Relaxed structures: Ba2CaSnTe4

One point defect at a time was put into Ba2CaSnTe4: Ca vacancy; Sn vacancy; Te vacancy (next to 3 Ba, 2 Ca and 1 Sn). The perfect cell has 32 atoms. Its lattice was held, and the atoms relaxed.

A neutral Ca vacancy in Ba2CaSnTe4 (P2/m), 32-atom cell, relaxed in r2SCAN:
{"group": "C2/m", "cell": {"a": 16.492, "b": 19.004, "c": 9.547, "beta": 125.26}, "sites": [["Ba", "2c", 0, 0, 0.5], ["Ba", "2d", 0, 0.5, 0.5], ["Ba", "4h", 0, 0.2567, 0.5], ["Ba", "8j", 0.2425, 0.1228, 0.9954], ["Ca", "2b", 0, 0.5, 0], ["Ca", "4g", 0, 0.2516, 0], ["Sn", "8j", 0.2387, 0.1237, 0.4805], ["Te", "4i", 0.2425, 0.5, 0.2696], ["Te", "4i", 0.2431, 0, 0.2716], ["Te", "8j", 0.0009, 0.3774, 0.2299], ["Te", "8j", 0.0153, 0.1308, 0.2566], ["Te", "8j", 0.2394, 0.2494, 0.2543]]}

A neutral Ca vacancy in Ba2CaSnTe4 (P2/m), 32-atom cell, relaxed in PBEsol:
{"group": "C2/m", "cell": {"a": 16.226, "b": 18.698, "c": 9.401, "beta": 125.22}, "sites": [["Ba", "2c", 0, 0, 0.5], ["Ba", "2d", 0, 0.5, 0.5], ["Ba", "4h", 0, 0.255, 0.5], ["Ba", "8j", 0.2426, 0.1224, 0.9971], ["Ca", "2b", 0, 0.5, 0], ["Ca", "4g", 0, 0.2503, 0], ["Sn", "8j", 0.2444, 0.1244, 0.4886], ["Te", "4i", 0.2412, 0.5, 0.2665], ["Te", "4i", 0.2435, 0, 0.2705], ["Te", "8j", 0.0036, 0.3768, 0.2328], ["Te", "8j", 0.0153, 0.1298, 0.2546], ["Te", "8j", 0.2396, 0.2507, 0.2544]]}

A neutral Sn vacancy in Ba2CaSnTe4 (P2/m), 32-atom cell, relaxed in r2SCAN:
{"group": "C2/m", "cell": {"a": 16.492, "b": 19.004, "c": 9.547, "beta": 125.26}, "sites": [["Ba", "2a", 0, 0, 0], ["Ba", "2b", 0, 0.5, 0], ["Ba", "4g", 0, 0.2552, 0], ["Ba", "8j", 0.2463, 0.1229, 0.5018], ["Ca", "8j", 0.2496, 0.123, 0.9972], ["Sn", "2d", 0, 0.5, 0.5], ["Sn", "4h", 0, 0.2417, 0.5], ["Te", "4i", 0.2427, 0.5, 0.7591], ["Te", "4i", 0.2494, 0, 0.7699], ["Te", "8j", 0.0083, 0.3738, 0.7337], ["Te", "8j", 0.011, 0.1325, 0.7494], ["Te", "8j", 0.236, 0.2505, 0.7526]]}

A neutral Sn vacancy in Ba2CaSnTe4 (P2/m), 32-atom cell, relaxed in PBEsol:
{"group": "C2/m", "cell": {"a": 16.226, "b": 18.698, "c": 9.401, "beta": 125.22}, "sites": [["Ba", "2a", 0, 0, 0], ["Ba", "2b", 0, 0.5, 0], ["Ba", "4g", 0, 0.2556, 0], ["Ba", "8j", 0.2456, 0.1234, 0.5009], ["Ca", "8j", 0.2493, 0.1236, 0.9974], ["Sn", "2d", 0, 0.5, 0.5], ["Sn", "4h", 0, 0.2428, 0.5], ["Te", "4i", 0.2405, 0.5, 0.7568], ["Te", "4i", 0.2478, 0, 0.7682], ["Te", "8j", 0.0082, 0.3751, 0.7332], ["Te", "8j", 0.0113, 0.1316, 0.7521], ["Te", "8j", 0.2375, 0.2507, 0.7545]]}

A neutral Te vacancy (next to 3 Ba, 2 Ca and 1 Sn) in Ba2CaSnTe4 (P2/m), 32-atom cell, relaxed in r2SCAN:
31
Lattice="5.5083 0 7.7971 -8.2458 9.5021 -0.0024 -8.2458 -9.5021 -0.0024" pbc="T T T"
Ca -12.323 -2.323 -0.004
Ba 0.002 0 0.002
Ca -12.323 2.323 -0.004
Ca -4.066 -2.506 0.073
Ca -4.066 2.506 0.073
Te -11.005 0 1.731
Te -2.955 0 1.839
Te -2.897 -4.778 1.902
Te -2.897 4.778 1.902
Te -6.677 -7.128 1.994
Te -6.667 -2.369 1.958
Te -6.667 2.369 1.958
Te -6.677 7.128 1.994
Sn -5.499 -4.805 3.891
Ba -1.33 -2.383 3.862
Ba -9.651 -2.318 3.874
Sn -5.476 0 3.876
Ba -9.651 2.318 3.874
Ba -1.33 2.383 3.862
Sn -5.499 4.805 3.891
Sn 2.239 0 4.251
Te -4.25 -2.369 5.745
Te -4.25 2.369 5.745
Te -4.371 -7.129 5.835
Te -4.371 7.129 5.835
Te -8.053 -4.744 5.905
Te -8.053 0 5.909
Te -8.053 4.744 5.905
Ba -2.675 0 7.729
Ba -2.726 -4.749 7.778
Ba -2.726 4.749 7.778

A neutral Te vacancy (next to 3 Ba, 2 Ca and 1 Sn) in Ba2CaSnTe4 (P2/m), 32-atom cell, relaxed in PBEsol:
31
Lattice="5.4195 0 7.6816 -8.1131 9.3491 -0.0021 -8.1131 -9.3491 -0.0021" pbc="T T T"
Ba 0.003 0 0.003
Ca -4.016 -2.429 0.052
Ca -4.016 2.429 0.052
Te -10.867 0 1.729
Te -2.904 0 1.823
Te -2.853 -4.678 1.872
Te -6.569 -2.332 1.942
Te -6.569 2.332 1.942
Te -2.853 4.678 1.872
Te -6.556 -7.023 1.968
Te -6.556 7.023 1.968
Sn -5.404 -4.707 3.825
Ba -9.501 -2.29 3.818
Ba -1.301 -2.334 3.812
Sn -5.398 0 3.83
Ba -9.501 2.29 3.818
Ba -1.301 2.334 3.812
Sn -5.404 4.707 3.825
Sn 2.253 0 4.168
Te -4.293 -7.019 5.741
Te -4.183 -2.335 5.664
Te -4.183 2.335 5.664
Te -4.293 7.019 5.741
Te -7.921 -4.668 5.816
Te -7.92 0 5.818
Te -7.921 4.668 5.816
Ba -2.647 0 7.625
Ba -2.681 -4.683 7.666
Ca -6.707 -2.302 7.673
Ca -6.707 2.302 7.673
Ba -2.681 4.683 7.666
